Relaxed structures: Cs2LiIrC6N6

Biaxial strain was applied to Cs2LiIrC6N6 in the (001) plane. Positive strain is tensile. The atoms and the rest of the lattice relaxed, so that the only stress is the imposed one.

Cs2LiIrC6N6 (Fm-3m), relaxed in LDA (SIESTA):
{"group": "Fm-3m", "cell": {"a": 10.466}, "sites": [["C", "24e", 0, 0, 0.1894], ["Cs", "8c", 0.25, 0.25, 0.25], ["Ir", "4a", 0, 0, 0], ["Li", "4b", 0, 0, 0.5], ["N", "24e", 0, 0, 0.3033]]}

Cs2LiIrC6N6 (Fm-3m), +1.2% biaxial strain in the (001) plane, relaxed in PBEsol (VASP):
{"group": "I4/mmm", "cell": {"a": 7.644, "c": 10.615}, "sites": [["C", "4e", 0, 0, 0.1884], ["C", "8h", 0.1854, 0.1854, 0], ["Cs", "4d", 0, 0.5, 0.25], ["Ir", "2a", 0, 0, 0], ["Li", "2b", 0, 0, 0.5], ["N", "4e", 0, 0, 0.2989], ["N", "8h", 0.206, 0.206, 0.5]]}

Cs2LiIrC6N6 (Fm-3m), +1.2% biaxial strain in the (001) plane, relaxed in LDA (SIESTA):
{"group": "I4/mmm", "cell": {"a": 7.489, "c": 10.423}, "sites": [["C", "4e", 0, 0, 0.1902], ["C", "8h", 0.1878, 0.1878, 0], ["Cs", "4d", 0, 0.5, 0.25], ["Ir", "2a", 0, 0, 0], ["Li", "2b", 0, 0, 0.5], ["N", "4e", 0, 0, 0.3045], ["N", "8h", 0.1995, 0.1995, 0.5]]}

Cs2LiIrC6N6 (Fm-3m), +2.4% biaxial strain in the (001) plane, relaxed in PBEsol (VASP):
{"group": "I4/mmm", "cell": {"a": 7.735, "c": 10.552}, "sites": [["C", "4e", 0, 0, 0.1895], ["C", "8h", 0.1836, 0.1836, 0], ["Cs", "4d", 0, 0.5, 0.25], ["Ir", "2a", 0, 0, 0], ["Li", "2b", 0, 0, 0.5], ["N", "4e", 0, 0, 0.3006], ["N", "8h", 0.2091, 0.2091, 0.5]]}

Cs2LiIrC6N6 (Fm-3m), +2.4% biaxial strain in the (001) plane, relaxed in LDA (SIESTA):
{"group": "I4/mmm", "cell": {"a": 7.578, "c": 10.381}, "sites": [["C", "4e", 0, 0, 0.1909], ["C", "8h", 0.1861, 0.1861, 0], ["Cs", "4d", 0, 0.5, 0.25], ["Ir", "2a", 0, 0, 0], ["Li", "2b", 0, 0, 0.5], ["N", "4e", 0, 0, 0.3056], ["N", "8h", 0.2024, 0.2024, 0.5]]}

Cs2LiIrC6N6 (Fm-3m), +3.6% biaxial strain in the (001) plane, relaxed in PBEsol (VASP):
{"group": "I4/mmm", "cell": {"a": 7.825, "c": 10.496}, "sites": [["C", "4e", 0, 0, 0.1905], ["C", "8h", 0.1817, 0.1817, 0], ["Cs", "4d", 0, 0.5, 0.25], ["Ir", "2a", 0, 0, 0], ["Li", "2b", 0, 0, 0.5], ["N", "4e", 0, 0, 0.3021], ["N", "8h", 0.2122, 0.2122, 0.5]]}

Cs2LiIrC6N6 (Fm-3m), +3.6% biaxial strain in the (001) plane, relaxed in LDA (SIESTA):
{"group": "I4/mmm", "cell": {"a": 7.667, "c": 10.345}, "sites": [["C", "4e", 0, 0, 0.1916], ["C", "8h", 0.1844, 0.1844, 0], ["Cs", "4d", 0, 0.5, 0.25], ["Ir", "2a", 0, 0, 0], ["Li", "2b", 0, 0, 0.5], ["N", "4e", 0, 0, 0.3067], ["N", "8h", 0.2054, 0.2054, 0.5]]}

Cs2LiIrC6N6 (Fm-3m), +3.6% biaxial strain in the (001) plane, other dimensions held, relaxed in PBEsol (VASP):
{"group": "I4/mmm", "cell": {"a": 7.825, "c": 10.682}, "sites": [["C", "4e", 0, 0, 0.1879], ["C", "8h", 0.1818, 0.1818, 0], ["Cs", "4d", 0, 0.5, 0.25], ["Ir", "2a", 0, 0, 0], ["Li", "2b", 0, 0, 0.5], ["N", "4e", 0, 0, 0.2978], ["N", "8h", 0.212, 0.212, 0.5]]}

Cs2LiIrC6N6 (Fm-3m), +3.6% biaxial strain in the (001) plane, other dimensions held, relaxed in LDA (SIESTA):
{"group": "I4/mmm", "cell": {"a": 7.667, "c": 10.466}, "sites": [["C", "4e", 0, 0, 0.1901], ["C", "8h", 0.1844, 0.1844, 0], ["Cs", "4d", 0, 0.5, 0.25], ["Ir", "2a", 0, 0, 0], ["Li", "2b", 0, 0, 0.5], ["N", "4e", 0, 0, 0.304], ["N", "8h", 0.2053, 0.2053, 0.5]]}
